Relaxed structures: Mg4PdTl

In Mg4PdTl, every Pd atom was replaced by Ni, Cu or Au. Each began in the structure of Mg4PdTl, and the atoms and the lattice relaxed within its symmetry.

Mg4PdTl (I422), relaxed in r2SCAN+rVV10:
{"group": "I422", "cell": {"a": 6.772, "c": 5.472}, "sites": [["Mg", "8j", 0.1617, 0.3383, 0.25], ["Pd", "2a", 0, 0, 0], ["Tl", "2b", 0, 0, 0.5]]}

Mg4NiTl (I422), relaxed in PBEsol:
{"group": "I422", "cell": {"a": 6.788, "c": 5.205}, "sites": [["Mg", "8j", 0.1588, 0.3412, 0.25], ["Ni", "2a", 0, 0, 0], ["Tl", "2b", 0, 0, 0.5]]}

Mg4NiTl (I422), relaxed in r2SCAN+rVV10:
{"group": "I422", "cell": {"a": 6.768, "c": 5.22}, "sites": [["Mg", "8j", 0.1595, 0.3405, 0.25], ["Ni", "2a", 0, 0, 0], ["Tl", "2b", 0, 0, 0.5]]}

Mg4NiTl (I422), relaxed in HSE06:
{"group": "I422", "cell": {"a": 6.828, "c": 5.227}, "sites": [["Mg", "8j", 0.1595, 0.3405, 0.25], ["Ni", "2a", 0, 0, 0], ["Tl", "2b", 0, 0, 0.5]]}

Mg4CuTl (I422), relaxed in PBEsol:
{"group": "I422", "cell": {"a": 6.821, "c": 5.365}, "sites": [["Cu", "2a", 0, 0, 0], ["Mg", "8j", 0.1583, 0.3417, 0.25], ["Tl", "2b", 0, 0, 0.5]]}

Mg4CuTl (I422), relaxed in r2SCAN+rVV10:
{"group": "I422", "cell": {"a": 6.791, "c": 5.392}, "sites": [["Cu", "2a", 0, 0, 0], ["Mg", "8j", 0.1597, 0.3403, 0.25], ["Tl", "2b", 0, 0, 0.5]]}

Mg4CuTl (I422), relaxed in HSE06:
{"group": "I422", "cell": {"a": 6.976, "c": 5.273}, "sites": [["Cu", "2a", 0, 0, 0], ["Mg", "8j", 0.1539, 0.3461, 0.25], ["Tl", "2b", 0, 0, 0.5]]}

Mg4AuTl (I422), relaxed in PBEsol:
{"group": "I422", "cell": {"a": 6.71, "c": 5.865}, "sites": [["Au", "2a", 0, 0, 0], ["Mg", "8j", 0.168, 0.332, 0.25], ["Tl", "2b", 0, 0, 0.5]]}

Mg4AuTl (I422), relaxed in r2SCAN+rVV10:
{"group": "I422", "cell": {"a": 6.699, "c": 5.855}, "sites": [["Au", "2a", 0, 0, 0], ["Mg", "8j", 0.1684, 0.3316, 0.25], ["Tl", "2b", 0, 0, 0.5]]}

Mg4AuTl (I422), relaxed in HSE06:
{"group": "I422", "cell": {"a": 6.761, "c": 5.907}, "sites": [["Au", "2a", 0, 0, 0], ["Mg", "8j", 0.1708, 0.3292, 0.25], ["Tl", "2b", 0, 0, 0.5]]}
